Relaxed structures: Ru2NiAl

Superlattices of Ru2NiAl and Co2NiAl were built with (001) interfaces. Each has n planes of Ru and then n of Co, and n was varied. Each stands free: its atoms and lattice relaxed, so the two kinds of layer share one in-plane lattice. The two pure crystals are given unstrained, in the same structure.

Co2NiAl (Fm-3m), spin-polarized, relaxed in PBEsol (VASP):
{"group": "Fm-3m", "cell": {"a": 5.584}, "sites": [["Al", "4a", 0, 0, 0], ["Co", "8c", 0.25, 0.25, 0.25], ["Ni", "4b", 0, 0, 0.5]]}
